Relaxed structures: C26H18N4Ni

Hydrostatic pressure was applied to C26H18N4Ni. The atoms and the lattice relaxed at each pressure.

C26H18N4Ni (Cmc21), relaxed in LDA (VASP):
{"group": "Cmc2_1", "cell": {"a": 20.19, "b": 12.355, "c": 6.707}, "sites": [["C", "4a", 0, 0.1172, 0.734], ["C", "4a", 0, 0.37, 0.3917], ["C", "8b", 0.0601, 0.4232, 0.3851], ["C", "8b", 0.0602, 0.1697, 0.7518], ["C", "8b", 0.1302, 0.0741, 0.3573], ["C", "8b", 0.1304, 0.1769, 0.2673], ["C", "8b", 0.1305, 0.4275, 0.8587], ["C", "8b", 0.1305, 0.3182, 0.7954], ["C", "8b", 0.1887, 0.0231, 0.4038], ["C", "8b", 0.1891, 0.2677, 0.7463], ["C", "8b", 0.1893, 0.4794, 0.8999], ["C", "8b", 0.1894, 0.2286, 0.2301], ["C", "8b", 0.2497, 0.3209, 0.778], ["C", "8b", 0.2499, 0.4271, 0.8627], ["H", "4a", 0, 0.0301, 0.7039], ["H", "4a", 0, 0.2817, 0.4054], ["H", "8b", 0.0829, 0.0346, 0.3916], ["H", "8b", 0.0835, 0.2158, 0.2262], ["H", "8b", 0.1055, 0.3741, 0.3915], ["H", "8b", 0.1056, 0.1212, 0.7353], ["H", "8b", 0.1886, 0.0574, 0.9736], ["H", "8b", 0.19, 0.3097, 0.1626], ["H", "8b", 0.1901, 0.1856, 0.6834], ["H", "8b", 0.1904, 0.4381, 0.4611], ["N", "8b", 0.0671, 0.4708, 0.8694], ["N", "8b", 0.0672, 0.2741, 0.788], ["Ni", "4a", 0, 0.3722, 0.8312]]}

C26H18N4Ni (Cmc21), at 1.5 GPa, relaxed in r2SCAN+rVV10 (our DFT code):
{"group": "Cmc2_1", "cell": {"a": 20.088, "b": 12.524, "c": 6.516}, "sites": [["C", "4a", 0, 0.1213, 0.7399], ["C", "4a", 0, 0.3708, 0.3824], ["C", "8b", 0.0607, 0.4228, 0.3791], ["C", "8b", 0.0608, 0.1728, 0.7571], ["C", "8b", 0.1273, 0.0726, 0.355], ["C", "8b", 0.1275, 0.1754, 0.2677], ["C", "8b", 0.1319, 0.32, 0.7986], ["C", "8b", 0.1319, 0.429, 0.8588], ["C", "8b", 0.1861, 0.0217, 0.4003], ["C", "8b", 0.1868, 0.2273, 0.2339], ["C", "8b", 0.1907, 0.2693, 0.7506], ["C", "8b", 0.1912, 0.4808, 0.8971], ["C", "8b", 0.2479, 0.0716, 0.3615], ["C", "8b", 0.2481, 0.1777, 0.2801], ["H", "4a", 0, 0.0367, 0.7071], ["H", "4a", 0, 0.2847, 0.3937], ["H", "8b", 0.0804, 0.0339, 0.3881], ["H", "8b", 0.0809, 0.2133, 0.2264], ["H", "8b", 0.1054, 0.1252, 0.7394], ["H", "8b", 0.1054, 0.3743, 0.3838], ["H", "8b", 0.186, 0.0578, 0.9664], ["H", "8b", 0.1877, 0.3075, 0.171], ["H", "8b", 0.1918, 0.1884, 0.692], ["H", "8b", 0.1925, 0.4378, 0.4535], ["N", "8b", 0.068, 0.4724, 0.8696], ["N", "8b", 0.068, 0.276, 0.7932], ["Ni", "4a", 0, 0.3739, 0.8355]]}

C26H18N4Ni (Cmc21), at 1.5 GPa, relaxed in LDA (VASP):
{"group": "Cmc2_1", "cell": {"a": 20.019, "b": 12.227, "c": 6.367}, "sites": [["C", "4a", 0, 0.1145, 0.7402], ["C", "4a", 0, 0.366, 0.3833], ["C", "8b", 0.0605, 0.4199, 0.3791], ["C", "8b", 0.0606, 0.1678, 0.7576], ["C", "8b", 0.1277, 0.0729, 0.3578], ["C", "8b", 0.1279, 0.1774, 0.2667], ["C", "8b", 0.1313, 0.3181, 0.7966], ["C", "8b", 0.1313, 0.4291, 0.8586], ["C", "8b", 0.1866, 0.0208, 0.404], ["C", "8b", 0.1874, 0.2303, 0.2307], ["C", "8b", 0.1902, 0.2663, 0.7469], ["C", "8b", 0.1906, 0.4822, 0.899], ["C", "8b", 0.2484, 0.0715, 0.3626], ["C", "8b", 0.2487, 0.1796, 0.278], ["H", "4a", 0, 0.0265, 0.7083], ["H", "4a", 0, 0.2768, 0.3954], ["H", "8b", 0.0799, 0.033, 0.3929], ["H", "8b", 0.0807, 0.217, 0.2239], ["H", "8b", 0.1063, 0.3704, 0.3845], ["H", "8b", 0.1064, 0.1191, 0.7406], ["H", "8b", 0.1865, 0.0615, 0.9734], ["H", "8b", 0.1883, 0.3133, 0.165], ["H", "8b", 0.1912, 0.1825, 0.685], ["H", "8b", 0.1918, 0.4336, 0.4584], ["N", "8b", 0.0674, 0.473, 0.8683], ["N", "8b", 0.0676, 0.2735, 0.7924], ["Ni", "4a", 0, 0.3729, 0.834]]}

C26H18N4Ni (Cmc21), at 3 GPa, relaxed in r2SCAN+rVV10 (our DFT code):
{"group": "Cmc2_1", "cell": {"a": 19.967, "b": 12.386, "c": 6.309}, "sites": [["C", "4a", 0, 0.1187, 0.7432], ["C", "4a", 0, 0.3674, 0.378], ["C", "8b", 0.061, 0.4201, 0.3758], ["C", "8b", 0.0611, 0.1709, 0.7602], ["C", "8b", 0.1258, 0.0715, 0.3557], ["C", "8b", 0.126, 0.1758, 0.2675], ["C", "8b", 0.1323, 0.3199, 0.7986], ["C", "8b", 0.1324, 0.4301, 0.8585], ["C", "8b", 0.1849, 0.0198, 0.4009], ["C", "8b", 0.1856, 0.2285, 0.234], ["C", "8b", 0.1914, 0.2683, 0.7502], ["C", "8b", 0.1919, 0.4829, 0.8964], ["C", "8b", 0.2469, 0.0705, 0.3614], ["C", "8b", 0.2472, 0.178, 0.2797], ["H", "4a", 0, 0.0331, 0.7094], ["H", "4a", 0, 0.2804, 0.3894], ["H", "8b", 0.0786, 0.0325, 0.39], ["H", "8b", 0.0791, 0.2141, 0.2254], ["H", "8b", 0.106, 0.3713, 0.3802], ["H", "8b", 0.106, 0.123, 0.7423], ["H", "8b", 0.1849, 0.0609, 0.967], ["H", "8b", 0.1866, 0.31, 0.1718], ["H", "8b", 0.1925, 0.1861, 0.6922], ["H", "8b", 0.1933, 0.4345, 0.4519], ["N", "8b", 0.0682, 0.474, 0.8686], ["N", "8b", 0.0682, 0.2753, 0.7954], ["Ni", "4a", 0, 0.3743, 0.8371]]}

C26H18N4Ni (Cmc21), at 3 GPa, relaxed in rVV10 (our DFT code):
{"group": "Cmc2_1", "cell": {"a": 20.037, "b": 12.471, "c": 6.383}, "sites": [["C", "4a", 0, 0.1189, 0.7433], ["C", "4a", 0, 0.3674, 0.3774], ["C", "8b", 0.0613, 0.4196, 0.3759], ["C", "8b", 0.0613, 0.1706, 0.7606], ["C", "8b", 0.1242, 0.0717, 0.3547], ["C", "8b", 0.1245, 0.1756, 0.2666], ["C", "8b", 0.1332, 0.3199, 0.7998], ["C", "8b", 0.1333, 0.4302, 0.8591], ["C", "8b", 0.1834, 0.02, 0.4001], ["C", "8b", 0.1843, 0.2283, 0.2343], ["C", "8b", 0.1924, 0.2685, 0.7515], ["C", "8b", 0.193, 0.4829, 0.8962], ["C", "8b", 0.2457, 0.0704, 0.3612], ["C", "8b", 0.246, 0.1779, 0.2802], ["H", "4a", 0, 0.0335, 0.7086], ["H", "4a", 0, 0.2805, 0.3866], ["H", "8b", 0.0768, 0.0329, 0.3885], ["H", "8b", 0.0776, 0.2137, 0.2239], ["H", "8b", 0.1062, 0.1225, 0.741], ["H", "8b", 0.1062, 0.3705, 0.3796], ["H", "8b", 0.1833, 0.0605, 0.966], ["H", "8b", 0.1854, 0.3097, 0.1727], ["H", "8b", 0.1934, 0.1863, 0.6945], ["H", "8b", 0.1942, 0.4344, 0.4507], ["N", "8b", 0.0689, 0.4744, 0.8701], ["N", "8b", 0.069, 0.2749, 0.7972], ["Ni", "4a", 0, 0.3741, 0.8399]]}

C26H18N4Ni (Cmc21), at 3 GPa, relaxed in LDA (VASP):
{"group": "Cmc2_1", "cell": {"a": 19.909, "b": 12.124, "c": 6.163}, "sites": [["C", "4a", 0, 0.1123, 0.7441], ["C", "4a", 0, 0.3633, 0.3784], ["C", "8b", 0.0608, 0.4177, 0.3756], ["C", "8b", 0.0609, 0.1662, 0.761], ["C", "8b", 0.1263, 0.072, 0.3584], ["C", "8b", 0.1265, 0.1776, 0.2663], ["C", "8b", 0.1316, 0.318, 0.7968], ["C", "8b", 0.1317, 0.4301, 0.8581], ["C", "8b", 0.1855, 0.0191, 0.4042], ["C", "8b", 0.1863, 0.2312, 0.2311], ["C", "8b", 0.1908, 0.2654, 0.7466], ["C", "8b", 0.1912, 0.484, 0.8984], ["C", "8b", 0.2476, 0.0704, 0.3623], ["C", "8b", 0.2479, 0.1798, 0.2779], ["H", "4a", 0, 0.0236, 0.7111], ["H", "4a", 0, 0.2733, 0.3904], ["H", "8b", 0.0783, 0.0318, 0.3945], ["H", "8b", 0.079, 0.2175, 0.2226], ["H", "8b", 0.1069, 0.3681, 0.3807], ["H", "8b", 0.107, 0.1173, 0.7439], ["H", "8b", 0.1855, 0.0644, 0.9733], ["H", "8b", 0.1874, 0.3156, 0.1666], ["H", "8b", 0.1918, 0.1804, 0.6854], ["H", "8b", 0.1925, 0.4305, 0.4567], ["N", "8b", 0.0676, 0.4744, 0.8674], ["N", "8b", 0.0677, 0.2729, 0.7947], ["Ni", "4a", 0, 0.3733, 0.8352]]}

C26H18N4Ni (Cmc21), at 4.5 GPa, relaxed in r2SCAN+rVV10 (our DFT code):
{"group": "Cmc2_1", "cell": {"a": 19.896, "b": 12.281, "c": 6.161}, "sites": [["C", "4a", 0, 0.1164, 0.7461], ["C", "4a", 0, 0.3648, 0.3736], ["C", "8b", 0.0612, 0.418, 0.3727], ["C", "8b", 0.0612, 0.1691, 0.7628], ["C", "8b", 0.1251, 0.0709, 0.3569], ["C", "8b", 0.1252, 0.176, 0.2677], ["C", "8b", 0.1325, 0.3195, 0.7984], ["C", "8b", 0.1326, 0.431, 0.8577], ["C", "8b", 0.1843, 0.0186, 0.4017], ["C", "8b", 0.185, 0.2293, 0.2341], ["C", "8b", 0.1918, 0.2674, 0.7494], ["C", "8b", 0.1923, 0.4844, 0.896], ["C", "8b", 0.2465, 0.0697, 0.3613], ["C", "8b", 0.2467, 0.1783, 0.2795], ["H", "4a", 0, 0.03, 0.712], ["H", "4a", 0, 0.2771, 0.3852], ["H", "8b", 0.0777, 0.0317, 0.3925], ["H", "8b", 0.0782, 0.2145, 0.225], ["H", "8b", 0.1063, 0.369, 0.3771], ["H", "8b", 0.1064, 0.1211, 0.7451], ["H", "8b", 0.1845, 0.063, 0.9678], ["H", "8b", 0.1861, 0.3118, 0.1726], ["H", "8b", 0.1929, 0.1842, 0.6918], ["H", "8b", 0.1936, 0.4319, 0.4509], ["N", "8b", 0.0683, 0.4752, 0.8675], ["N", "8b", 0.0684, 0.2746, 0.7967], ["Ni", "4a", 0, 0.3745, 0.8375]]}

C26H18N4Ni (Cmc21), at 4.5 GPa, relaxed in LDA (VASP):
{"group": "Cmc2_1", "cell": {"a": 19.832, "b": 12.032, "c": 6.023}, "sites": [["C", "4a", 0, 0.1105, 0.7462], ["C", "4a", 0, 0.3609, 0.3752], ["C", "8b", 0.0609, 0.4158, 0.3734], ["C", "8b", 0.061, 0.1649, 0.7629], ["C", "8b", 0.1255, 0.0713, 0.359], ["C", "8b", 0.1257, 0.1779, 0.2662], ["C", "8b", 0.1318, 0.3179, 0.7969], ["C", "8b", 0.1319, 0.431, 0.858], ["C", "8b", 0.1849, 0.0179, 0.405], ["C", "8b", 0.1857, 0.232, 0.2309], ["C", "8b", 0.1911, 0.2646, 0.746], ["C", "8b", 0.1916, 0.4855, 0.8982], ["C", "8b", 0.2471, 0.0696, 0.3625], ["C", "8b", 0.2474, 0.18, 0.2775], ["H", "4a", 0, 0.0211, 0.7119], ["H", "4a", 0, 0.2702, 0.3874], ["H", "8b", 0.0774, 0.031, 0.3963], ["H", "8b", 0.078, 0.218, 0.2216], ["H", "8b", 0.1073, 0.366, 0.3782], ["H", "8b", 0.1073, 0.1159, 0.7456], ["H", "8b", 0.1849, 0.0664, 0.974], ["H", "8b", 0.1869, 0.3173, 0.1672], ["H", "8b", 0.1921, 0.1788, 0.6851], ["H", "8b", 0.1929, 0.4281, 0.4561], ["N", "8b", 0.0677, 0.4755, 0.8671], ["N", "8b", 0.0678, 0.2725, 0.7962], ["Ni", "4a", 0, 0.3737, 0.8364]]}

C26H18N4Ni (Cmc21), at 6 GPa, relaxed in r2SCAN+rVV10 (our DFT code):
{"group": "Cmc2_1", "cell": {"a": 19.829, "b": 12.195, "c": 6.043}, "sites": [["C", "4a", 0, 0.1147, 0.7478], ["C", "4a", 0, 0.3627, 0.3709], ["C", "8b", 0.0613, 0.4163, 0.3708], ["C", "8b", 0.0614, 0.1678, 0.7644], ["C", "8b", 0.1244, 0.0702, 0.3576], ["C", "8b", 0.1245, 0.176, 0.2676], ["C", "8b", 0.1327, 0.3193, 0.7983], ["C", "8b", 0.1327, 0.4317, 0.8574], ["C", "8b", 0.1839, 0.0175, 0.4024], ["C", "8b", 0.1844, 0.2299, 0.2341], ["C", "8b", 0.1921, 0.2667, 0.7489], ["C", "8b", 0.1925, 0.4856, 0.8957], ["C", "8b", 0.2461, 0.069, 0.3614], ["C", "8b", 0.2464, 0.1784, 0.2794], ["H", "4a", 0, 0.0278, 0.7127], ["H", "4a", 0, 0.2746, 0.3828], ["H", "8b", 0.0769, 0.0309, 0.3941], ["H", "8b", 0.0773, 0.2147, 0.2245], ["H", "8b", 0.1067, 0.3673, 0.3752], ["H", "8b", 0.1067, 0.1197, 0.7466], ["H", "8b", 0.1841, 0.0649, 0.9683], ["H", "8b", 0.1856, 0.3132, 0.1731], ["H", "8b", 0.1932, 0.1828, 0.6918], ["H", "8b", 0.1939, 0.43, 0.4501], ["N", "8b", 0.0683, 0.4762, 0.8669], ["N", "8b", 0.0684, 0.2741, 0.7976], ["Ni", "4a", 0, 0.3747, 0.8384]]}

C26H18N4Ni (Cmc21), at 6 GPa, relaxed in LDA (VASP):
{"group": "Cmc2_1", "cell": {"a": 19.772, "b": 11.966, "c": 5.904}, "sites": [["C", "4a", 0, 0.1092, 0.749], ["C", "4a", 0, 0.3591, 0.3713], ["C", "8b", 0.0611, 0.4143, 0.3704], ["C", "8b", 0.0612, 0.164, 0.7651], ["C", "8b", 0.1249, 0.0706, 0.3604], ["C", "8b", 0.125, 0.1778, 0.2665], ["C", "8b", 0.132, 0.3179, 0.7964], ["C", "8b", 0.132, 0.4317, 0.8574], ["C", "8b", 0.1845, 0.0168, 0.4059], ["C", "8b", 0.1851, 0.2324, 0.231], ["C", "8b", 0.1914, 0.2642, 0.7453], ["C", "8b", 0.1918, 0.4867, 0.8977], ["C", "8b", 0.2468, 0.0689, 0.3627], ["C", "8b", 0.2471, 0.18, 0.277], ["H", "4a", 0, 0.0193, 0.7144], ["H", "4a", 0, 0.268, 0.3836], ["H", "8b", 0.0767, 0.0302, 0.3989], ["H", "8b", 0.0771, 0.2179, 0.2214], ["H", "8b", 0.1075, 0.3644, 0.3752], ["H", "8b", 0.1076, 0.1149, 0.7482], ["H", "8b", 0.1846, 0.0683, 0.9746], ["H", "8b", 0.1864, 0.3185, 0.1681], ["H", "8b", 0.1924, 0.1776, 0.685], ["H", "8b", 0.1931, 0.4263, 0.455], ["N", "8b", 0.0677, 0.4764, 0.8658], ["N", "8b", 0.0679, 0.2722, 0.797], ["Ni", "4a", 0, 0.3739, 0.8366]]}
